Relaxed structures: Sb4SeTe5

Hydrostatic pressure was applied to Sb4SeTe5. The atoms and the lattice relaxed at each pressure.

Sb4SeTe5 (Cm), unstable to distortion according to a learned potential, relaxed in r2SCAN+D3(BJ) (VASP):
{"group": "Cm", "cell": {"a": 15.214, "b": 4.206, "c": 10.171, "beta": 95.98}, "sites": [["Sb", "2a", 0.0198, 0, 0.7963], ["Sb", "2a", 0.2294, 0, 0.1717], ["Sb", "2a", 0.2642, 0.5, 0.8214], ["Sb", "2a", 0.4827, 0.5, 0.2127], ["Se", "2a", 0.144, 0.5, 0.9872], ["Te", "2a", 0.0738, 0.5, 0.3659], ["Te", "2a", 0.1679, 0, 0.6487], ["Te", "2a", 0.3248, 0.5, 0.3455], ["Te", "2a", 0.3665, 0, 0.0052], ["Te", "2a", 0.4269, 0, 0.6454]]}

Sb4SeTe5 (Cm), unstable to distortion according to a learned potential, relaxed in PBEsol+D3 (SIESTA):
{"group": "Cm", "cell": {"a": 15.102, "b": 4.239, "c": 9.5, "beta": 95.33}, "sites": [["Sb", "2a", 0.0253, 0, 0.8], ["Sb", "2a", 0.2226, 0, 0.1858], ["Sb", "2a", 0.2706, 0.5, 0.8054], ["Sb", "2a", 0.4786, 0.5, 0.2111], ["Se", "2a", 0.1412, 0.5, 0.9862], ["Te", "2a", 0.0725, 0.5, 0.3782], ["Te", "2a", 0.1724, 0, 0.626], ["Te", "2a", 0.3209, 0.5, 0.3687], ["Te", "2a", 0.3669, 0, 0.005], ["Te", "2a", 0.429, 0, 0.6336]]}

Sb4SeTe5 (Cm), at 1 GPa, relaxed in r2SCAN+D3(BJ) (VASP):
{"group": "Cm", "cell": {"a": 15.114, "b": 4.187, "c": 9.814, "beta": 95.26}, "sites": [["Sb", "2a", 0.0223, 0, 0.7976], ["Sb", "2a", 0.2268, 0, 0.1787], ["Sb", "2a", 0.2663, 0.5, 0.815], ["Sb", "2a", 0.4805, 0.5, 0.2113], ["Se", "2a", 0.1437, 0.5, 0.9877], ["Te", "2a", 0.0731, 0.5, 0.368], ["Te", "2a", 0.1698, 0, 0.6386], ["Te", "2a", 0.3233, 0.5, 0.3561], ["Te", "2a", 0.3659, 0, 0.0048], ["Te", "2a", 0.4283, 0, 0.6422]]}

Sb4SeTe5 (Cm), at 1 GPa, relaxed in rev-vdW-DF2 (Quantum ESPRESSO):
{"group": "Cm", "cell": {"a": 15.163, "b": 4.224, "c": 9.618, "beta": 94.98}, "sites": [["Sb", "2a", 0.0241, 0, 0.7992], ["Sb", "2a", 0.2247, 0, 0.1843], ["Sb", "2a", 0.268, 0.5, 0.8087], ["Sb", "2a", 0.4793, 0.5, 0.2111], ["Se", "2a", 0.1422, 0.5, 0.9875], ["Te", "2a", 0.0737, 0.5, 0.3738], ["Te", "2a", 0.1711, 0, 0.6287], ["Te", "2a", 0.3222, 0.5, 0.3659], ["Te", "2a", 0.3665, 0, 0.0039], ["Te", "2a", 0.4283, 0, 0.6369]]}

Sb4SeTe5 (Cm), at 1 GPa, relaxed in PBEsol+D3 (SIESTA):
{"group": "Cm", "cell": {"a": 15.014, "b": 4.214, "c": 9.371, "beta": 94.95}, "sites": [["Sb", "2a", 0.0256, 0, 0.8027], ["Sb", "2a", 0.2217, 0, 0.1887], ["Sb", "2a", 0.2713, 0.5, 0.8027], ["Sb", "2a", 0.4784, 0.5, 0.2085], ["Se", "2a", 0.1408, 0.5, 0.987], ["Te", "2a", 0.0724, 0.5, 0.3782], ["Te", "2a", 0.1724, 0, 0.6231], ["Te", "2a", 0.321, 0.5, 0.3718], ["Te", "2a", 0.3669, 0, 0.0043], ["Te", "2a", 0.4294, 0, 0.633]]}

Sb4SeTe5 (Cm), at 2 GPa, relaxed in r2SCAN+D3(BJ) (VASP):
{"group": "Cm", "cell": {"a": 15.01, "b": 4.167, "c": 9.603, "beta": 94.84}, "sites": [["Sb", "2a", 0.0233, 0, 0.7993], ["Sb", "2a", 0.225, 0, 0.183], ["Sb", "2a", 0.2677, 0.5, 0.811], ["Sb", "2a", 0.4797, 0.5, 0.2096], ["Se", "2a", 0.1432, 0.5, 0.9879], ["Te", "2a", 0.073, 0.5, 0.3694], ["Te", "2a", 0.1707, 0, 0.6328], ["Te", "2a", 0.3228, 0.5, 0.3622], ["Te", "2a", 0.3658, 0, 0.0047], ["Te", "2a", 0.4289, 0, 0.6401]]}

Sb4SeTe5 (Cm), at 2 GPa, relaxed in rev-vdW-DF2 (Quantum ESPRESSO):
{"group": "Cm", "cell": {"a": 15.057, "b": 4.199, "c": 9.465, "beta": 94.56}, "sites": [["Sb", "2a", 0.0245, 0, 0.8015], ["Sb", "2a", 0.2233, 0, 0.1879], ["Sb", "2a", 0.2691, 0.5, 0.8056], ["Sb", "2a", 0.479, 0.5, 0.2085], ["Se", "2a", 0.1416, 0.5, 0.9882], ["Te", "2a", 0.0734, 0.5, 0.3743], ["Te", "2a", 0.1716, 0, 0.625], ["Te", "2a", 0.3221, 0.5, 0.3701], ["Te", "2a", 0.3666, 0, 0.0036], ["Te", "2a", 0.4287, 0, 0.6354]]}

Sb4SeTe5 (Cm), at 2 GPa, relaxed in PBEsol+D3 (SIESTA):
{"group": "Cm", "cell": {"a": 14.918, "b": 4.194, "c": 9.267, "beta": 94.66}, "sites": [["Sb", "2a", 0.0257, 0, 0.8048], ["Sb", "2a", 0.221, 0, 0.1911], ["Sb", "2a", 0.272, 0.5, 0.8006], ["Sb", "2a", 0.4785, 0.5, 0.2063], ["Se", "2a", 0.1403, 0.5, 0.9877], ["Te", "2a", 0.0723, 0.5, 0.3781], ["Te", "2a", 0.1726, 0, 0.6209], ["Te", "2a", 0.3213, 0.5, 0.3745], ["Te", "2a", 0.367, 0, 0.0039], ["Te", "2a", 0.4293, 0, 0.6321]]}

Sb4SeTe5 (Cm), at 3 GPa, relaxed in r2SCAN+D3(BJ) (VASP):
{"group": "Cm", "cell": {"a": 14.912, "b": 4.149, "c": 9.453, "beta": 94.56}, "sites": [["Sb", "2a", 0.0238, 0, 0.8011], ["Sb", "2a", 0.2237, 0, 0.1862], ["Sb", "2a", 0.2687, 0.5, 0.808], ["Sb", "2a", 0.4794, 0.5, 0.2079], ["Se", "2a", 0.1427, 0.5, 0.988], ["Te", "2a", 0.073, 0.5, 0.3706], ["Te", "2a", 0.1711, 0, 0.629], ["Te", "2a", 0.3225, 0.5, 0.3662], ["Te", "2a", 0.3659, 0, 0.0046], ["Te", "2a", 0.4291, 0, 0.6384]]}

Sb4SeTe5 (Cm), at 3 GPa, relaxed in rev-vdW-DF2 (Quantum ESPRESSO):
{"group": "Cm", "cell": {"a": 14.974, "b": 4.176, "c": 9.343, "beta": 94.22}, "sites": [["Sb", "2a", 0.025, 0, 0.8037], ["Sb", "2a", 0.2224, 0, 0.1908], ["Sb", "2a", 0.2699, 0.5, 0.8029], ["Sb", "2a", 0.4787, 0.5, 0.2061], ["Se", "2a", 0.1413, 0.5, 0.9889], ["Te", "2a", 0.0731, 0.5, 0.3744], ["Te", "2a", 0.1718, 0, 0.622], ["Te", "2a", 0.3222, 0.5, 0.3735], ["Te", "2a", 0.3665, 0, 0.0032], ["Te", "2a", 0.4292, 0, 0.6346]]}

Sb4SeTe5 (Cm), at 3 GPa, relaxed in PBEsol+D3 (SIESTA):
{"group": "Cm", "cell": {"a": 14.848, "b": 4.172, "c": 9.171, "beta": 94.43}, "sites": [["Sb", "2a", 0.0258, 0, 0.8067], ["Sb", "2a", 0.2204, 0, 0.1937], ["Sb", "2a", 0.2724, 0.5, 0.7984], ["Sb", "2a", 0.4783, 0.5, 0.204], ["Se", "2a", 0.1402, 0.5, 0.9885], ["Te", "2a", 0.0724, 0.5, 0.3776], ["Te", "2a", 0.1725, 0, 0.6187], ["Te", "2a", 0.3217, 0.5, 0.3773], ["Te", "2a", 0.3669, 0, 0.0036], ["Te", "2a", 0.4294, 0, 0.6315]]}

Sb4SeTe5 (Cm), at 4 GPa, relaxed in r2SCAN+D3(BJ) (VASP):
{"group": "Cm", "cell": {"a": 14.826, "b": 4.131, "c": 9.336, "beta": 94.33}, "sites": [["Sb", "2a", 0.0242, 0, 0.8027], ["Sb", "2a", 0.2226, 0, 0.1886], ["Sb", "2a", 0.2696, 0.5, 0.8056], ["Sb", "2a", 0.4792, 0.5, 0.2062], ["Se", "2a", 0.1422, 0.5, 0.9882], ["Te", "2a", 0.0729, 0.5, 0.3715], ["Te", "2a", 0.1714, 0, 0.626], ["Te", "2a", 0.3225, 0.5, 0.3694], ["Te", "2a", 0.366, 0, 0.0045], ["Te", "2a", 0.4293, 0, 0.6372]]}

Sb4SeTe5 (Cm), at 4 GPa, relaxed in rev-vdW-DF2 (Quantum ESPRESSO):
{"group": "Cm", "cell": {"a": 14.908, "b": 4.153, "c": 9.237, "beta": 93.96}, "sites": [["Sb", "2a", 0.0254, 0, 0.8061], ["Sb", "2a", 0.2217, 0, 0.1936], ["Sb", "2a", 0.2705, 0.5, 0.8004], ["Sb", "2a", 0.4784, 0.5, 0.2037], ["Se", "2a", 0.1411, 0.5, 0.9895], ["Te", "2a", 0.0728, 0.5, 0.3742], ["Te", "2a", 0.1718, 0, 0.6194], ["Te", "2a", 0.3225, 0.5, 0.3766], ["Te", "2a", 0.3663, 0, 0.0028], ["Te", "2a", 0.4295, 0, 0.6338]]}

Sb4SeTe5 (Cm), at 4 GPa, relaxed in PBEsol+D3 (SIESTA):
{"group": "Cm", "cell": {"a": 14.783, "b": 4.151, "c": 9.096, "beta": 94.15}, "sites": [["Sb", "2a", 0.026, 0, 0.8087], ["Sb", "2a", 0.2198, 0, 0.1954], ["Sb", "2a", 0.2729, 0.5, 0.7965], ["Sb", "2a", 0.4782, 0.5, 0.2023], ["Se", "2a", 0.14, 0.5, 0.9891], ["Te", "2a", 0.0723, 0.5, 0.3775], ["Te", "2a", 0.1725, 0, 0.617], ["Te", "2a", 0.3217, 0.5, 0.3792], ["Te", "2a", 0.3668, 0, 0.0031], ["Te", "2a", 0.4298, 0, 0.6313]]}
